Relaxed structures: YNiS3

Biaxial strain was applied to YNiS3 in the (001) plane. Positive strain is tensile. The atoms and the rest of the lattice relaxed, so that the only stress is the imposed one.

YNiS3 (Pnma), -1% biaxial strain in the (001) plane, relaxed in PBEsol (VASP):
{"group": "Pnma", "cell": {"a": 6.79, "b": 8.799, "c": 5.647}, "sites": [["Ni", "4a", 0, 0, 0], ["S", "4c", 0.0311, 0.75, 0.1049], ["S", "8d", 0.1905, 0.5379, 0.6627], ["Y", "4c", 0.1003, 0.25, 0.43]]}

YNiS3 (Pnma), -2% biaxial strain in the (001) plane, relaxed in PBEsol (VASP):
{"group": "Pnma", "cell": {"a": 6.721, "b": 8.71, "c": 5.817}, "sites": [["Ni", "4a", 0, 0, 0], ["S", "4c", 0.0266, 0.75, 0.1119], ["S", "8d", 0.1901, 0.541, 0.6699], ["Y", "4c", 0.1037, 0.25, 0.4397]]}

YNiS3 (Pnma), -3% biaxial strain in the (001) plane, relaxed in PBEsol (VASP):
{"group": "Pnma", "cell": {"a": 6.653, "b": 8.621, "c": 5.972}, "sites": [["Ni", "4a", 0, 0, 0], ["S", "4c", 0.0211, 0.75, 0.1162], ["S", "8d", 0.1897, 0.5431, 0.6759], ["Y", "4c", 0.1061, 0.25, 0.4482]]}

YNiS3 (Pnma), -3% biaxial strain in the (001) plane, other dimensions held, relaxed in PBEsol (VASP):
{"group": "Pnma", "cell": {"a": 6.653, "b": 8.621, "c": 5.519}, "sites": [["Ni", "4a", 0, 0, 0], ["S", "4c", 0.0297, 0.75, 0.1106], ["S", "8d", 0.1884, 0.5357, 0.6554], ["Y", "4c", 0.1022, 0.25, 0.4225]]}
